Relaxed structures: KYFeCl6

In KYFeCl6, every Y atom was replaced by La or Lu. Each began in the structure of KYFeCl6, and the atoms and the lattice relaxed within its symmetry.

KYFeCl6 (P312), spin-polarized, relaxed in r2SCAN (VASP):
{"group": "P312", "cell": {"a": 6.661, "c": 6.813}, "sites": [["Cl", "6l", 0.3768, 0.0173, 0.287], ["Fe", "1f", "2/3", "1/3", 0.5], ["K", "1a", 0, 0, 0], ["Y", "1d", "1/3", "2/3", 0.5]]}

KLaFeCl6 (P312), spin-polarized, relaxed in PBEsol (VASP):
{"group": "P312", "cell": {"a": 6.758, "c": 6.811}, "sites": [["Cl", "6l", 0.3808, 0.0356, 0.2856], ["Fe", "1f", "2/3", "1/3", 0.5], ["K", "1a", 0, 0, 0], ["La", "1d", "1/3", "2/3", 0.5]]}

KLuFeCl6 (P312), spin-polarized, relaxed in PBEsol (VASP):
{"group": "P312", "cell": {"a": 6.49, "c": 6.909}, "sites": [["Cl", "6l", 0.3763, 0.0144, 0.2916], ["Fe", "1f", "2/3", "1/3", 0.5], ["K", "1a", 0, 0, 0], ["Lu", "1d", "1/3", "2/3", 0.5]]}

KLaFeCl6 (P312), held on the lattice of KYFeCl6, spin-polarized, relaxed in r2SCAN (VASP):
{"group": "P312", "cell": {"a": 6.661, "c": 6.815}, "sites": [["Cl", "6l", 0.3729, 0.0351, 0.2813], ["Fe", "1f", "2/3", "1/3", 0.5], ["K", "1a", 0, 0, 0], ["La", "1d", "1/3", "2/3", 0.5]]}

KLaFeCl6 (P312), held on the lattice of KYFeCl6, spin-polarized, relaxed in PBEsol (VASP):
{"group": "P312", "cell": {"a": 6.546, "c": 6.909}, "sites": [["Cl", "6l", 0.3728, 0.0373, 0.2849], ["Fe", "1f", "2/3", "1/3", 0.5], ["K", "1a", 0, 0, 0], ["La", "1d", "1/3", "2/3", 0.5]]}
